Relaxed structures: HfSn3O8

In HfSn3O8, one Sn atom in 6 (site 1 of 2) was replaced by Al, Sb or Bi. All runs used one cell of 24 atoms, in which the atoms and the lattice relaxed.

Al substituting for Sn (site 1 of 2) in HfSn3O8 (Cmmm), 1 in 6, spin-polarized, relaxed in r2SCAN (VASP):
24
Lattice="6.7137 0 0 0 -6.7152 0 -3.3568 -3.3576 -6.3306" pbc="T T T"
Hf 0 -6.715 -6.318
Hf 3.357 -3.358 -6.297
O 0 -8.802 -6.206
O 0 -4.628 -6.206
O -1.327 -6.715 -4.751
O 1.327 -6.715 -4.751
O -1.962 -3.358 -4.752
O 1.962 -3.358 -4.752
Sn 3.357 -6.715 -4.743
Al 0 -3.358 -4.748
O 0 -4.636 -3.284
O 0 -2.079 -3.284
Sn 0 -6.715 -3.179
Sn 3.357 -3.358 -3.19
O 3.357 -8.026 -3.144
O 3.357 -5.404 -3.144
Sn 0 -3.358 -1.659
O 1.307 -6.715 -1.584
O 5.406 -6.715 -1.584
O 2.047 -3.358 -1.586
O 4.667 -3.358 -1.586
Sn 3.357 -6.715 -1.51
O 0 -4.661 -0.02
O 0 -2.055 -0.02

Sb substituting for Sn (site 1 of 2) in HfSn3O8 (Cmmm), 1 in 6, relaxed in r2SCAN (VASP):
24
Lattice="6.7767 0 0 0 -6.7928 0 -3.3883 -3.3964 -6.4597" pbc="T T T"
Hf 0 -6.793 -6.458
O 3.388 -8.114 -6.449
O 3.388 -5.472 -6.449
O -1.316 -6.793 -4.85
O 1.316 -6.793 -4.85
Sn 3.388 -6.793 -4.843
O -2.074 -3.396 -4.84
Sb 0 -3.396 -4.848
O 2.074 -3.396 -4.84
O 3.388 -8.119 -3.241
Sn 0 -6.793 -3.228
O 3.388 -5.466 -3.241
O 0 -4.722 -3.212
Sn 3.388 -3.396 -3.219
O 0 -2.07 -3.212
O 1.322 -6.793 -1.609
Sn 3.388 -6.793 -1.642
O 5.454 -6.793 -1.609
Sn 0 -3.396 -1.594
O 2.069 -3.396 -1.609
O 4.708 -3.396 -1.609
Hf 0 -6.793 -0.019
O 3.388 -5.478 -0.024
O 3.388 -1.315 -0.024

Sb substituting for Sn (site 1 of 2) in HfSn3O8 (Cmmm), 1 in 6, relaxed in PBE (VASP):
24
Lattice="6.8597 0 0 0 -6.8782 0 -3.4298 -3.4391 -6.5221" pbc="T T T"
O 3.43 -8.22 -6.512
Hf 0 -6.878 -6.519
O 3.43 -5.536 -6.512
O -1.328 -6.878 -4.906
O 1.328 -6.878 -4.906
Sn 3.43 -6.878 -4.893
O -2.101 -3.439 -4.894
Sb 0 -3.439 -4.898
O 2.101 -3.439 -4.894
O 3.43 -8.218 -3.271
Sn 0 -6.878 -3.261
O 3.43 -5.538 -3.271
O 0 -4.777 -3.252
O 0 -2.102 -3.252
Sn 3.43 -3.439 -3.25
Sn 3.43 -6.878 -1.655
O 1.333 -6.878 -1.616
O 5.527 -6.878 -1.616
Sn 0 -3.439 -1.608
O 2.1 -3.439 -1.615
O 4.759 -3.439 -1.615
Hf 0 -6.878 -0.02
O 3.43 -5.546 -0.015
O 3.43 -1.332 -0.015

Bi substituting for Sn (site 1 of 2) in HfSn3O8 (Cmmm), 1 in 6, spin-polarized, relaxed in r2SCAN (VASP):
24
Lattice="6.8231 0 0 0 -6.825 0 -3.4116 -3.4125 -6.5118" pbc="T T T"
O 3.412 -8.147 -6.489
O 3.412 -5.502 -6.489
O -1.313 -6.825 -4.88
O 1.313 -6.825 -4.88
Sn 3.412 -6.825 -4.881
O -2.171 -3.412 -4.875
Bi 0 -3.412 -4.887
O 2.171 -3.412 -4.875
O 3.412 -8.154 -3.279
O 3.412 -5.496 -3.279
Sn 0 -6.825 -3.237
Sn 3.412 -3.412 -3.22
O 0 -4.784 -3.133
O 0 -2.041 -3.133
Sn 3.412 -6.825 -1.688
O 1.335 -6.825 -1.618
O 5.488 -6.825 -1.618
Sn 0 -3.412 -1.578
O 2.079 -3.412 -1.626
O 4.744 -3.412 -1.626
O 3.412 -5.461 -0.143
O 3.412 -1.364 -0.143
Hf 0 -6.825 -0.042
Hf 3.412 -3.412 -0.009

Bi substituting for Sn (site 1 of 2) in HfSn3O8 (Cmmm), 1 in 6, spin-polarized, relaxed in PBE (VASP):
24
Lattice="6.9038 0 0 0 -6.9026 0 -3.4519 -3.4513 -6.5718" pbc="T T T"
O 3.452 -8.243 -6.55
O 3.452 -5.562 -6.55
O -1.322 -6.903 -4.935
O 1.322 -6.903 -4.935
Sn 3.452 -6.903 -4.928
O -2.199 -3.451 -4.926
Bi 0 -3.451 -4.935
O 2.199 -3.451 -4.926
O 3.452 -8.242 -3.308
Sn 0 -6.903 -3.268
O 3.452 -5.563 -3.308
Sn 3.452 -3.451 -3.253
O 0 -4.834 -3.168
O 0 -2.069 -3.168
Sn 3.452 -6.903 -1.7
O 1.346 -6.903 -1.623
O 5.558 -6.903 -1.623
Sn 0 -3.451 -1.592
O 2.11 -3.451 -1.634
O 4.794 -3.451 -1.634
O 3.452 -5.522 -0.137
O 3.452 -1.381 -0.137
Hf 0 -6.903 -0.043
Hf 3.452 -3.451 -0.01
